Orthorhombic Cd3HgSeS3 from first principles

Cd3HgSeS3 was built from Cd3HgTe4 (Amm2; itself made from CdTe by substitution) by replacing Te by S, then replacing 25% of the S by Se in an ordered pattern.

How was it computed?
VASP relaxed the cell in r2SCAN, with PBE PAW potentials (S, Se, Cd, Hg), a 450 eV cutoff, Gaussian smearing of 0.02 eV. A copy was also relaxed with the hybrid HSE06 (VASP) and PBEsol (VASP).

Computing times, on virtual CPUs of a shared Intel Xeon server
Method | k-points | One run
r2SCAN (VASP) | 6×4×4 | 3.7 min on 1 CPU
PBEsol (VASP) | 6×4×4 | 2.3 min on 1 CPU
MS2 (VASP) | 6×4×4 | 2.1 min on 2 CPUs
HSE06 (VASP) | 4×2×2 | 2.8 min on 8 CPUs
One run is the wall time to compute the 8-atom cell from scratch, at fixed geometry with those k-points, plus any analysis of its bands, orbitals and charges, which differs between methods. Semilocal runs correct the energies, forces and stresses of HSE06 (VASP) for a coarse k-mesh, and a single run's time leaves them out.

Spin-orbit coupling is left out of the properties listed below, though the crystal holds Hg. The formation energy's elemental references include the S8 molecule. The HSE06 k-mesh is coarse, which can put its gap about 0.05 eV off.

Where are the atoms?
data_Cd3HgSeS3
_symmetry_space_group_name_H-M 'Amm2'
_symmetry_Int_Tables_number 38
_cell_length_a 4.217
_cell_length_b 8.437
_cell_length_c 11.903
_cell_angle_alpha 90
_cell_angle_beta 90
_cell_angle_gamma 90
loop_
_atom_site_label
_atom_site_fract_x
_atom_site_fract_y
_atom_site_fract_z
Cd1 0 0 0.0009
Cd2 0.5 0.2419 0.2531
Se1 0.5 0 0.6276
S1 0 0.2534 0.374
S2 0.5 0 0.1242
Hg1 0 0 0.4931

What does the calculation predict?
Property | r2SCAN | HSE06 | PBEsol
Band gap (eV) | 0.72 | 1.28 | 0.27
Formation energy (eV/atom) | −0.637 | −0.618 | −0.495
Volume per atom (Å³) | 26.46 | 26.53 | 25.82
Bulk modulus (GPa) | 58 | n/a | 59
Harmonic-mean electron mass (m_e) | 0.091 | 0.119 | n/a
Harmonic-mean hole mass (m_e) | 0.23 | 0.28 | n/a

In r2SCAN the gap is direct; the valence edge is mainly Se p and S p; the conduction edge is mainly Cd s, S s and Hg s.

What is known of its stability?
At 0 K, PBEsol finds no imaginary vibration at the zone centre.